Relaxed structures: HgZnSeTe

Biaxial strain was applied to HgZnSeTe in the (0001) plane. Positive strain is tensile. Indices refer to the conventional cell of the ordered crystal (R3m). The atoms and the rest of the lattice relaxed, so that the only stress is the imposed one.

HgZnSeTe (R3m), -1.2% biaxial strain in the (0001) plane, relaxed in PBE:
{"group": "R3m", "cell": {"a": 4.348, "c": 21.619}, "sites": [["Hg", "3a", 0, 0, 0.9981], ["Se", "3a", 0, 0, 0.6184], ["Te", "3a", 0, 0, 0.1293], ["Zn", "3a", 0, 0, 0.5042]]}

HgZnSeTe (R3m), +1.2% biaxial strain in the (0001) plane, relaxed in PBE:
{"group": "R3m", "cell": {"a": 4.453, "c": 21.272}, "sites": [["Hg", "3a", 0, 0, 0.0035], ["Se", "3a", 0, 0, 0.3804], ["Te", "3a", 0, 0, 0.8695], ["Zn", "3a", 0, 0, 0.4966]]}

HgZnSeTe (R3m), +2.4% biaxial strain in the (0001) plane, relaxed in PBE:
{"group": "R3m", "cell": {"a": 4.506, "c": 21.105}, "sites": [["Hg", "3a", 0, 0, 0.9958], ["Se", "3a", 0, 0, 0.6202], ["Te", "3a", 0, 0, 0.131], ["Zn", "3a", 0, 0, 0.5031]]}

HgZnSeTe (R3m), +2.4% biaxial strain in the (0001) plane, other dimensions held, relaxed in PBE:
{"group": "R3m", "cell": {"a": 4.506, "c": 21.442}, "sites": [["Hg", "3a", 0, 0, 0.9964], ["Se", "3a", 0, 0, 0.6196], ["Te", "3a", 0, 0, 0.1304], ["Zn", "3a", 0, 0, 0.5036]]}
